Computed properties of Cd3Sn2ZnO6 (C2)

Cd3Sn2ZnO6 was derived from Mg5ZnO6 (P-4m2; itself made from MgO by substitution) by replacing 60% of the Mg by Cd in an ordered pattern, then replacing Mg by Sn.

The geometry is from PBEsol (our DFT code, 420 eV cutoff) under symmetry constraints. Values from the hybrid HSE06 (our DFT code) and the machine-learned potential MACE-MPA-0 follow a separate relaxation.

Computing times, on virtual CPUs of a shared AMD EPYC server
Method | k-points | One run
PBEsol (our DFT code) | 6×6×6 | 2.4 min on 1 CPU
r2SCAN (our DFT code) | 6×6×6 | 2 min on 1 CPU
DD-RSH-CAM (VASP) | 3×3×3 | not given
HSE06 (our DFT code) | 6×6×6 | 2.9 min on 8 CPUs
MACE-MPA-0 | n/a | under 1 s on 1 CPU
One run is the wall time to compute the 12-atom cell from scratch, at fixed geometry with those k-points, plus any analysis of its bands, orbitals and charges, which differs between methods. One run of DD-RSH-CAM (VASP) leaves out the run for its permittivity.

The cell's proportions changed by 50% as it relaxed. A machine-learned potential finds that this structure, once disturbed, distorts and gains at least 56 meV per atom.

data_Cd3Sn2ZnO6
_symmetry_space_group_name_H-M 'C2'
_symmetry_Int_Tables_number 5
_cell_length_a 9.629
_cell_length_b 6.808
_cell_length_c 6.219
_cell_angle_alpha 90
_cell_angle_beta 99.01
_cell_angle_gamma 90
loop_
_atom_site_label
_atom_site_fract_x
_atom_site_fract_y
_atom_site_fract_z
O1 0.3926 0.1097 0.2125
O2 0 0.0284 0
O3 0.145 0.3644 0.2295
O4 0 0.1095 0.5
Cd1 0.3669 0.4289 0.2496
Sn1 0.17 0.0616 0.2686
Cd2 0 0.4435 0.5
Zn1 0 0.4895 0

Property | Method and value
Band gap (eV) | PBEsol gives 1.37, HSE06 gives 2.17
Formation energy (eV/atom) | PBEsol gives −1.067, HSE06 gives −1.032, MACE-MPA-0 gives −1.166
Volume per atom (Å³) | PBEsol gives 16.78, HSE06 gives 17.13, MACE-MPA-0 gives 18.23
Highest TO phonon at Γ (cm⁻¹) | PBEsol gives 540, MACE-MPA-0 gives 493

In PBEsol the gap is indirect; the conduction edge is mainly Sn p and O p. Local-orbital BLYP in the program SIESTA has no result, as its relaxation didn't settle in 14 steps.

At 0 K, PBEsol finds it unstable, with imaginary vibration at the zone centre (down to 66i cm⁻¹).